Relaxed structures: PtNi2Ga

Films of PtNi2Ga with (100) faces were cut to different thicknesses. Each has the bulk's composition, and bare surfaces. The in-plane lattice was held at the bulk's, and all atoms relaxed.

The (100) surface of PtNi2Ga (I-4m2), 3.7 Å film, relaxed in r2SCAN:
8
Lattice="7.0791 0 0 0 3.752 0 0 0 14.8655" pbc="T T F"
Ga 5.274 0 6.476
Pt 0.009 1.876 6.489
Ni 1.796 0 6.592
Ni 3.54 1.876 6.662
Ni 0.001 0 8.204
Ni 5.335 1.876 8.273
Pt 3.548 0 8.376
Ga 1.734 1.876 8.389

The (100) surface of PtNi2Ga (I-4m2), 3.7 Å film, relaxed in PBEsol:
8
Lattice="7.0874 0 0 0 3.731 0 0 0 14.8655" pbc="T T F"
Ga 5.285 0 6.461
Pt 0.026 1.866 6.496
Ni 1.797 0 6.615
Ni 3.523 1.866 6.66
Ni 7.067 0 8.205
Ni 5.341 1.866 8.251
Pt 3.569 0 8.37
Ga 1.741 1.866 8.404

The (100) surface of PtNi2Ga (I-4m2), 5.6 Å film, relaxed in r2SCAN:
12
Lattice="7.0791 0 0 0 3.752 0 0 0 16.731" pbc="T T F"
Ga 5.313 0 6.448
Pt 7.069 1.876 6.544
Ni 1.77 0 6.593
Ni 3.562 1.876 6.625
Pt 3.566 0 8.365
Ni 7.034 0 8.365
Ga 1.751 1.876 8.365
Ni 5.314 1.876 8.365
Ni 1.77 0 10.138
Ni 3.562 1.876 10.106
Pt 7.069 1.876 10.187
Ga 5.313 0 10.283

The (100) surface of PtNi2Ga (I-4m2), 5.6 Å film, relaxed in PBEsol:
12
Lattice="7.0874 0 0 0 3.731 0 0 0 16.731" pbc="T T F"
Ga 5.319 0 6.457
Pt 7.081 1.866 6.548
Ni 1.773 0 6.604
Ni 3.559 1.866 6.629
Pt 3.573 0 8.365
Ni 7.044 0 8.365
Ga 1.753 1.866 8.365
Ni 5.323 1.866 8.365
Ni 1.773 0 10.127
Ni 3.559 1.866 10.102
Pt 7.081 1.866 10.183
Ga 5.319 0 10.274

The (100) surface of PtNi2Ga (I-4m2), 7.5 Å film, relaxed in r2SCAN:
16
Lattice="7.0791 0 0 0 3.752 0 0 0 18.5964" pbc="T T F"
Ga 5.306 0 6.428
Pt 7.038 1.876 6.529
Ni 1.759 0 6.599
Ni 3.596 1.876 6.624
Ga 1.763 1.876 8.33
Pt 3.571 0 8.369
Ni 7.044 0 8.363
Ni 5.318 1.876 8.382
Ni 1.779 0 10.214
Pt 0.032 1.876 10.227
Ni 3.504 1.876 10.233
Ga 5.302 0 10.266
Ni 0.057 0 11.972
Ni 5.299 1.876 11.998
Pt 3.498 0 12.068
Ga 1.766 1.876 12.169

The (100) surface of PtNi2Ga (I-4m2), 7.5 Å film, relaxed in PBEsol:
16
Lattice="7.0874 0 0 0 3.731 0 0 0 18.5964" pbc="T T F"
Ga 5.312 0 6.445
Pt 7.057 1.866 6.539
Ni 1.763 0 6.612
Ni 3.585 1.866 6.633
Ga 1.765 1.866 8.343
Pt 3.574 0 8.374
Ni 7.055 0 8.367
Ni 5.325 1.866 8.381
Ni 1.782 0 10.215
Pt 0.03 1.866 10.222
Ni 3.512 1.866 10.229
Ga 5.309 0 10.253
Ni 0.041 0 11.963
Ni 5.307 1.866 11.985
Pt 3.513 0 12.057
Ga 1.769 1.866 12.151
